Relaxed structures: Ni4GeSi3

In Ni4GeSi3, every Ni atom was replaced by Co, Pd, Ir or Pt. Each began in the structure of Ni4GeSi3, and the atoms and the lattice relaxed within its symmetry.

Pd4GeSi3 (Pmc21), held on the lattice of Ni4GeSi3, relaxed in PBEsol (VASP):
{"group": "Pmc2_1", "cell": {"a": 3.342, "b": 11.179, "c": 5.2}, "sites": [["Ge", "2a", 0, 0.1681, 0.1658], ["Pd", "2a", 0, 0.0348, 0.5202], ["Pd", "2a", 0, 0.4677, 0.0133], ["Pd", "2b", 0.5, 0.2181, 0.4912], ["Pd", "2b", 0.5, 0.2882, 0.9788], ["Si", "2a", 0, 0.3353, 0.6649], ["Si", "2b", 0.5, 0.0834, 0.8338], ["Si", "2b", 0.5, 0.4158, 0.332]]}
